Relaxed structures: Cd5Se3Te2

Films of Cd5Se3Te2 with (010) faces were cut to different thicknesses. Each has the bulk's composition, and bare surfaces. Indices refer to the conventional cell of the ordered crystal (Cm). On the cubic axes of the simpler crystal in which Se and Te aren't told apart, (010) is of the type {110}. The in-plane lattice was held at the bulk's, and all atoms relaxed.

Cd5Se3Te2 (R3m), relaxed in HSE06:
{"group": "R3m", "cell": {"a": 4.463, "c": 54.693}, "sites": [["Cd", "3a", 0, 0, 0.0017], ["Cd", "3a", 0, 0, 0.1999], ["Cd", "3a", 0, 0, 0.3984], ["Cd", "3a", 0, 0, 0.5968], ["Cd", "3a", 0, 0, 0.8033], ["Se", "3a", 0, 0, 0.0503], ["Se", "3a", 0, 0, 0.2486], ["Se", "3a", 0, 0, 0.8519], ["Te", "3a", 0, 0, 0.4503], ["Te", "3a", 0, 0, 0.6487]]}

The (010) surface of Cd5Se3Te2 (R3m), 4.4 Å film, relaxed in HSE06:
20
Lattice="18.4145 0.0109 0 -1.0861 7.6531 0 0 0 15.2088" pbc="T T F"
Te 12.06 0.193 6.108
Te 0.16 6.368 6.109
Se 4.524 1.8 6.406
Se 15.324 3.283 6.391
Se 7.728 4.748 6.387
Cd 14.496 0.952 7.226
Cd 2.6 7.121 7.22
Cd 6.878 2.46 7.296
Cd 17.674 4.007 7.259
Cd 10.073 5.478 7.263
Cd 10.616 1.651 7.945
Cd 6.335 6.287 7.912
Cd 18.218 0.181 7.95
Cd 3.143 3.295 7.989
Cd 13.953 4.779 7.983
Se 8.271 0.921 8.822
Se 3.981 5.627 8.803
Se 14.781 7.109 8.818
Te 0.703 2.541 9.099
Te 11.517 4.019 9.1

The (010) surface of Cd5Se3Te2 (R3m), 4.4 Å film, relaxed in PBEsol:
20
Lattice="18.2087 0.0089 0 -1.0747 7.574 0 0 0 15.2088" pbc="T T F"
Te 11.926 0.188 6.107
Te 0.159 6.302 6.108
Se 4.475 1.778 6.389
Se 15.152 3.246 6.372
Se 7.639 4.699 6.369
Cd 14.335 0.941 7.242
Cd 2.572 7.044 7.236
Cd 6.803 2.435 7.309
Cd 17.473 3.968 7.274
Cd 9.957 5.422 7.279
Cd 18.01 0.181 7.935
Cd 10.494 1.635 7.93
Cd 6.266 6.222 7.899
Cd 3.11 3.257 7.972
Cd 13.797 4.728 7.966
Se 8.177 0.912 8.84
Se 3.938 5.565 8.82
Se 14.614 7.033 8.836
Te 0.696 2.515 9.101
Te 11.389 3.975 9.102

The (010) surface of Cd5Se3Te2 (R3m), 4.4 Å film, relaxed in r2SCAN:
20
Lattice="18.3767 0.0082 0 -1.085 7.6448 0 0 0 15.2088" pbc="T T F"
Te 12.037 0.188 6.097
Te 0.16 6.358 6.098
Se 4.518 1.794 6.4
Se 15.296 3.273 6.384
Se 7.716 4.736 6.379
Cd 14.462 0.95 7.239
Cd 2.589 7.115 7.232
Cd 6.863 2.458 7.312
Cd 17.635 4.007 7.275
Cd 10.05 5.477 7.279
Cd 18.177 0.185 7.933
Cd 10.592 1.654 7.93
Cd 6.32 6.281 7.897
Cd 3.132 3.292 7.977
Cd 13.92 4.773 7.97
Se 8.258 0.913 8.83
Se 3.975 5.617 8.809
Se 14.753 7.095 8.824
Te 0.702 2.535 9.111
Te 11.494 4.011 9.112

The (010) surface of Cd5Se3Te2 (R3m), 6.6 Å film, relaxed in HSE06:
30
Lattice="18.4145 0.0109 0 -1.0861 7.6531 0 0 0 17.4177" pbc="T T F"
Te 11.902 0.411 6.181
Te 0.019 6.562 6.183
Se 4.453 1.882 6.429
Se 15.174 3.406 6.412
Se 7.51 4.918 6.416
Cd 17.647 4.015 6.847
Cd 9.986 5.52 6.85
Cd 2.631 7.097 6.948
Cd 14.513 0.947 6.951
Cd 6.914 2.459 6.981
Se 8.239 0.972 8.709
Cd 10.929 1.286 8.709
Te 0.716 2.563 8.709
Cd 3.548 2.93 8.709
Te 11.475 4.078 8.709
Cd 14.311 4.449 8.709
Se 3.936 5.626 8.709
Cd 6.614 5.958 8.709
Se 14.75 7.139 8.709
Cd -0.966 7.435 8.709
Cd 6.914 2.459 10.437
Cd 14.513 0.947 10.467
Cd 2.631 7.097 10.47
Cd 17.647 4.015 10.571
Cd 9.986 5.52 10.567
Se 4.453 1.882 10.989
Se 15.174 3.406 11.006
Se 7.51 4.918 11.002
Te 11.902 0.411 11.237
Te 0.019 6.562 11.235

The (010) surface of Cd5Se3Te2 (R3m), 6.6 Å film, relaxed in PBEsol:
30
Lattice="18.2087 0.0089 0 -1.0747 7.574 0 0 0 17.4177" pbc="T T F"
Te 11.765 0.414 6.19
Te 0.012 6.503 6.192
Se 4.396 1.867 6.428
Se 14.993 3.377 6.411
Se 7.413 4.875 6.415
Cd 17.44 3.986 6.905
Cd 9.864 5.476 6.908
Cd 14.342 0.945 7.006
Cd 6.83 2.444 7.037
Cd 2.591 7.03 7.003
Se 8.164 0.943 8.709
Cd 10.827 1.25 8.709
Te 0.723 2.52 8.709
Cd 3.528 2.879 8.709
Te 11.36 4.019 8.709
Cd 14.169 4.383 8.709
Se 3.905 5.548 8.709
Cd 6.559 5.877 8.709
Se 14.601 7.045 8.709
Cd -0.938 7.336 8.709
Cd 14.342 0.945 10.411
Cd 6.83 2.444 10.381
Cd 2.591 7.03 10.415
Cd 17.44 3.986 10.513
Cd 9.864 5.476 10.51
Se 4.396 1.867 10.989
Se 14.993 3.377 11.006
Se 7.413 4.875 11.003
Te 11.765 0.414 11.227
Te 0.012 6.503 11.225

The (010) surface of Cd5Se3Te2 (R3m), 6.6 Å film, relaxed in r2SCAN:
30
Lattice="18.3767 0.0082 0 -1.085 7.6448 0 0 0 17.4177" pbc="T T F"
Te 11.875 0.412 6.171
Te 0.013 6.559 6.173
Se 4.445 1.88 6.424
Se 15.138 3.402 6.407
Se 7.486 4.913 6.41
Cd 17.605 4.017 6.872
Cd 9.955 5.523 6.874
Cd 14.476 0.95 6.975
Cd 6.899 2.462 7.007
Cd 2.616 7.095 6.971
Se 8.234 0.958 8.709
Cd 10.923 1.267 8.709
Te 0.723 2.553 8.709
Cd 3.556 2.918 8.709
Te 11.456 4.065 8.709
Cd 14.291 4.435 8.709
Se 3.931 5.611 8.709
Cd 6.606 5.941 8.709
Se 14.727 7.12 8.709
Cd -0.953 7.411 8.709
Cd 14.476 0.95 10.443
Cd 6.899 2.462 10.411
Cd 2.616 7.095 10.447
Cd 17.605 4.017 10.546
Cd 9.955 5.523 10.543
Se 4.445 1.88 10.994
Se 15.138 3.402 11.011
Se 7.486 4.913 11.008
Te 11.875 0.412 11.247
Te 0.013 6.559 11.244

The (010) surface of Cd5Se3Te2 (R3m), 8.8 Å film, relaxed in HSE06:
40
Lattice="18.4145 0.0109 0 -1.0861 7.6531 0 0 0 19.6265" pbc="T T F"
Te 11.913 0.383 6.055
Te 0.075 6.529 6.054
Se 4.438 1.882 6.428
Se 15.178 3.405 6.4
Se 7.536 4.9 6.396
Cd 17.624 4.072 6.949
Cd 9.981 5.564 6.959
Cd 14.434 0.99 7.063
Cd 6.851 2.506 7.139
Cd 2.59 7.13 7.086
Cd 10.806 1.378 8.433
Cd -1.071 7.535 8.407
Cd 3.446 3.024 8.571
Cd 14.255 4.531 8.582
Cd 6.575 6.036 8.559
Se 8.178 1.016 8.818
Te 0.644 2.609 8.815
Te 11.445 4.109 8.803
Se 3.927 5.672 8.801
Se 14.709 7.189 8.765
Te 11.988 0.283 10.823
Se 4.47 1.845 10.825
Se 7.635 4.843 10.809
Te 0.101 6.435 10.811
Se 15.252 3.362 10.861
Cd 14.798 0.705 11.045
Cd 7.118 2.21 11.068
Cd 2.903 6.85 11.056
Cd -0.527 3.709 11.219
Cd 10.263 5.204 11.194
Cd 3.133 3.304 12.541
Cd 6.308 6.333 12.488
Cd 13.891 4.817 12.564
Cd 18.167 0.245 12.678
Cd 10.524 1.738 12.668
Se 8.079 1.074 13.23
Se 3.895 5.708 13.198
Se 14.635 7.231 13.226
Te 0.618 2.702 13.572
Te 11.37 4.21 13.571

The (010) surface of Cd5Se3Te2 (R3m), 8.8 Å film, relaxed in PBEsol:
40
Lattice="18.2087 0.0089 0 -1.0747 7.574 0 0 0 19.6265" pbc="T T F"
Te 11.782 0.377 6.068
Te 0.079 6.459 6.067
Se 4.381 1.866 6.441
Se 15 3.375 6.413
Se 7.447 4.853 6.407
Cd 17.413 4.047 7.025
Cd 9.86 5.523 7.034
Cd 14.258 0.992 7.128
Cd 6.76 2.496 7.21
Cd 2.549 7.066 7.152
Cd 10.694 1.352 8.43
Cd -1.051 7.447 8.403
Cd 3.411 2.983 8.582
Cd 14.103 4.476 8.595
Cd 6.512 5.967 8.567
Se 8.095 0.997 8.842
Te 0.639 2.571 8.845
Te 11.323 4.055 8.834
Se 3.891 5.602 8.825
Se 14.552 7.106 8.786
Te 11.86 0.268 10.793
Se 4.429 1.815 10.802
Se 15.089 3.319 10.84
Se 7.558 4.785 10.785
Te 0.102 6.358 10.781
Cd 14.641 0.689 11.032
Cd 2.874 6.77 11.044
Cd 7.049 2.18 11.059
Cd -0.513 3.66 11.224
Cd 10.157 5.139 11.197
Cd 6.222 6.283 12.417
Cd 3.086 3.279 12.474
Cd 13.721 4.779 12.498
Cd 17.951 0.26 12.602
Cd 10.397 1.736 12.592
Se 7.985 1.066 13.219
Se 3.844 5.653 13.186
Se 14.462 7.162 13.213
Te 0.616 2.672 13.559
Te 11.244 4.164 13.558

The (010) surface of Cd5Se3Te2 (R3m), 8.8 Å film, relaxed in r2SCAN:
40
Lattice="18.3767 0.0082 0 -1.085 7.6448 0 0 0 19.6265" pbc="T T F"
Te 11.887 0.38 6.041
Te 0.077 6.519 6.04
Se 4.43 1.88 6.426
Se 15.145 3.4 6.399
Se 7.518 4.894 6.391
Cd 17.579 4.079 6.981
Cd 9.951 5.57 6.991
Cd 14.39 0.997 7.092
Cd 2.572 7.132 7.116
Cd 6.829 2.514 7.175
Cd 10.789 1.365 8.423
Cd -1.063 7.518 8.395
Cd 3.444 3.018 8.571
Cd 14.233 4.521 8.585
Cd 6.567 6.024 8.557
Se 8.165 1.007 8.829
Te 0.645 2.599 8.826
Te 11.425 4.096 8.812
Se 3.924 5.661 8.81
Se 14.682 7.175 8.77
Te 11.967 0.273 10.814
Se 4.466 1.838 10.817
Se 7.623 4.829 10.797
Te 0.102 6.421 10.801
Se 15.224 3.353 10.856
Cd 14.776 0.699 11.042
Cd 7.109 2.202 11.07
Cd 2.902 6.84 11.056
Cd -0.521 3.696 11.232
Cd 10.247 5.187 11.203
Cd 3.115 3.309 12.51
Cd 13.847 4.82 12.534
Cd 6.286 6.337 12.451
Cd 18.121 0.257 12.645
Cd 10.494 1.748 12.635
Se 8.061 1.071 13.236
Se 3.887 5.702 13.2
Se 14.602 7.223 13.228
Te 0.619 2.697 13.587
Te 11.345 4.203 13.585
